Relaxed structures: LaNi2Ge2

In LaNi2Ge2, a fraction x of the Ge atoms was replaced by Si. Every composition used one cell of 10 atoms with 4 of these sites, and the atoms and the lattice relaxed.

LaNi2Ge2 (Fmmm), relaxed in PBEsol (VASP):
{"group": "Fmmm", "cell": {"a": 5.86, "b": 5.89, "c": 9.782}, "sites": [["Ge", "8i", 0, 0, 0.3653], ["La", "4a", 0, 0, 0], ["Ni", "8f", 0.25, 0.25, 0.25]]}

LaNi2Ge2 (Fmmm), relaxed in PBE (CP2K):
{"group": "Fmmm", "cell": {"a": 5.968, "b": 5.99, "c": 10.014}, "sites": [["Ge", "8i", 0, 0, 0.3645], ["La", "4a", 0, 0, 0], ["Ni", "8f", 0.25, 0.25, 0.25]]}

La2Ni4SiGe3 (Amm2), relaxed in PBE (CP2K):
{"group": "Amm2", "cell": {"a": 5.964, "b": 5.934, "c": 9.923}, "sites": [["Ge", "2a", 0, 0, 0.6299], ["Ge", "2b", 0.5, 0, 0.1366], ["Ge", "2b", 0.5, 0, 0.8608], ["La", "2a", 0, 0, 0.9989], ["La", "2b", 0.5, 0, 0.4993], ["Ni", "8f", 0.2398, 0.2431, 0.2525], ["Si", "2a", 0, 0, 0.3645]]}

LaNi2SiGe (Fmm2), relaxed in PBEsol (VASP):
{"group": "Fmm2", "cell": {"a": 5.801, "b": 5.835, "c": 9.673}, "sites": [["Ge", "4a", 0, 0, 0.6305], ["La", "4a", 0, 0, 0.9991], ["Ni", "8b", 0.25, 0.25, 0.254], ["Si", "4a", 0, 0, 0.3625]]}

LaNi2SiGe (Fmm2), relaxed in PBE (CP2K):
{"group": "Fmm2", "cell": {"a": 5.89, "b": 5.917, "c": 9.882}, "sites": [["Ge", "4a", 0, 0, 0.6306], ["La", "4a", 0, 0, 0.9987], ["Ni", "8b", 0.25, 0.25, 0.2547], ["Si", "4a", 0, 0, 0.3613]]}

La2Ni4Si3Ge (Amm2), relaxed in PBE (CP2K):
{"group": "Amm2", "cell": {"a": 5.898, "b": 5.864, "c": 9.765}, "sites": [["Ge", "2b", 0.5, 0, 0.1339], ["La", "2a", 0, 0, 0.0006], ["La", "2b", 0.5, 0, 0.4986], ["Ni", "8f", 0.2405, 0.2432, 0.7523], ["Si", "2a", 0, 0, 0.3676], ["Si", "2a", 0, 0, 0.6302], ["Si", "2b", 0.5, 0, 0.86]]}

LaNi2Si2 (Fmmm), relaxed in PBEsol (VASP):
{"group": "Fmmm", "cell": {"a": 5.753, "b": 5.786, "c": 9.541}, "sites": [["La", "4a", 0, 0, 0], ["Ni", "8f", 0.25, 0.25, 0.25], ["Si", "8i", 0, 0, 0.3666]]}

LaNi2Si2 (Fmmm), relaxed in PBE (CP2K):
{"group": "Fmmm", "cell": {"a": 5.831, "b": 5.856, "c": 9.697}, "sites": [["La", "4a", 0, 0, 0], ["Ni", "8f", 0.25, 0.25, 0.25], ["Si", "8i", 0, 0, 0.3668]]}
